Relaxed structures: V2O5

One point defect at a time was put into V2O5: O vacancy (site 3 of 3); V interstitial. The perfect cell has 28 atoms. Its lattice was held, and the atoms relaxed.

A neutral O vacancy (site 3 of 3) in V2O5 (Fdd2), 28-atom cell, spin-polarized, relaxed in r2SCAN:
27
Lattice="0 0 5.5271 10.1403 0 0 -5.0702 9.9841 0" pbc="T T T"
V -0.392 1.647 0.04
V 5.508 8.187 0.077
O 1.11 2.509 0.343
O 3.928 7.42 0.266
O 2.523 4.967 0.853
O 8.892 1.694 1.36
V 2.178 3.351 1.478
V 2.945 6.575 1.472
O -3.722 7.664 1.477
O 3.67 2.441 1.741
O 1.485 7.472 1.887
O 5.179 0.024 2.359
O 3.844 6.383 2.76
O -1.269 7.566 2.844
V 4.749 1.645 2.905
O 1.43 3.497 2.857
V -2.904 6.86 2.863
V 0.305 8.326 2.914
O 7.546 5.101 3.029
O 6.226 2.589 3.101
V 7.398 3.581 3.966
O 4 1.537 4.287
O 8.835 2.543 4.325
O -3.784 7.479 4.266
O 0.817 8.335 4.408
O -4.957 9.906 5.323
O 6.772 3.98 5.355

A neutral O vacancy (site 3 of 3) in V2O5 (Fdd2), 28-atom cell, spin-polarized, relaxed in PBEsol:
27
Lattice="0 0 5.831 10.0297 0 0 -5.0148 10.0238 0" pbc="T T T"
V -0.36 1.636 0.035
V 5.491 8.187 0.161
O 1.143 2.498 0.345
O 3.915 7.428 0.333
O 2.483 4.987 0.98
O 8.81 1.739 1.352
V 2.169 3.337 1.528
V 2.884 6.622 1.539
O -3.692 7.622 1.622
O 3.679 2.465 1.835
O 1.405 7.525 1.912
O 5.128 0.034 2.559
O 1.37 3.416 2.887
O 3.758 6.488 2.855
V 4.724 1.684 3.041
O -1.327 7.625 3.029
V 0.288 8.351 3.027
V -2.936 6.928 3.104
O 6.216 2.61 3.276
O 7.404 5.2 3.32
V 7.34 3.596 4.202
O 3.941 1.63 4.412
O 0.876 8.282 4.492
O -1.268 2.548 4.607
O -3.729 7.545 4.557
O 6.653 3.926 5.58
O -4.869 9.901 5.738

A neutral O vacancy (site 3 of 3) in V2O5 (Fdd2), 28-atom cell, spin-polarized, relaxed in HSE06 (doubtful: it relaxed to a cell whose proportions differ from the given one's by over 8%):
27
Lattice="0 0 6.087 9.815 0 0 -4.9075 9.9654 0" pbc="T T T"
V 5.447 8.172 0.24
O 1.081 2.512 0.36
O 3.86 7.384 0.476
O 2.459 4.953 1.091
O 8.534 1.704 1.269
V 2.086 3.308 1.584
V 2.899 6.565 1.678
O -3.539 7.601 1.693
O 3.562 2.402 1.903
O 1.449 7.462 2.114
O 5.034 0.023 2.66
O 1.27 3.375 2.907
O 3.817 6.386 2.938
V 4.599 1.657 3.133
O -1.253 7.565 3.226
V 0.315 8.304 3.194
V -2.927 6.942 3.306
O 6.049 2.614 3.398
O 7.245 5.163 3.548
V 7.128 3.605 4.379
O 3.796 1.585 4.465
O 0.889 8.311 4.643
O 8.55 2.54 4.821
O -3.584 7.511 4.795
O 6.405 3.9 5.721
O -4.784 9.85 5.96
V -0.395 1.637 6.084
